Computed properties of Zr6CoIn2 (P-62m)

The starting structure is a calculated one from the Materials Cloud three-dimensional crystals database, as copied in the data set Massive Atomic Diversity.

We optimised the atoms and lattice with plane-wave r2SCAN in our DFT code, keeping the symmetry. For comparison we relaxed it with PBEsol (our DFT code), the machine-learned potential MACE-MPA-0 and the hybrid HSE06 (our DFT code).

Computing times, on virtual CPUs of a shared AMD EPYC server
Method | k-points | One run
r2SCAN (our DFT code) | 4×4×9 | 53 s on 1 CPU
r2SCAN (VASP) | 4×4×9 | not given
PBEsol (our DFT code) | 4×4×9 | 28 s on 1 CPU
r2SCAN+rVV10 (our DFT code) | 4×4×9 | 37 s on 1 CPU
HSE06 (our DFT code) | 4×4×9 | 82 s on 4 CPUs
MACE-MPA-0 | n/a | under 1 s on 1 CPU
PBEsol+DMFT (w2dynamics) | 10×6×6 | not given
One run is the wall time to compute the 9-atom cell from scratch, at fixed geometry with those k-points, plus any analysis of its bands, orbitals and charges, which differs between methods. DMFT's k-points and times are for primitive cells, which can have fewer atoms, and one run covers its bands and all the iterations of its loop.

The properties listed below are for a state with no moment on Co. HSE06 tends to make a metal's bands too wide and its moments too large, so a GGA is often nearer to measurement. The density of states is a broadened average over interpolated bands, and can be 20% or more from the value at the Fermi level itself. The k-mesh alone can make changes of about 3% in the density of states, so its trend here is hardly resolved.

Method | Formation energy (eV/atom) | Bulk modulus (GPa) | Density of states within 0.4 eV of E_F (states/eV per atom) | Shear modulus (GPa)
r2SCAN | −0.305 | n/a | 1.07 | n/a
PBEsol | −0.304 | 108 | 1.12 | 45
MACE-MPA-0 | −0.278 | 102 | n/a | 42
HSE06 | −0.245 | 107 | 0.86 | 53

At 0 K, PBEsol finds no imaginary vibration at the zone centre.

The crystal is hexagonal (P-62m). Its primitive cell in extended XYZ format, in Å:
9
Lattice="8.0965 0 0 -4.0482 7.0117 0 0 0 3.4113" pbc="T T T"
Co 0 0 0
Zr 3.168 0 0
Zr 2.464 4.269 0
Zr -1.584 2.743 0
Zr 6.154 0 1.706
Zr 0.971 1.682 1.706
Zr -3.077 5.33 1.706
In 0 4.674 1.706
In 4.048 2.337 1.706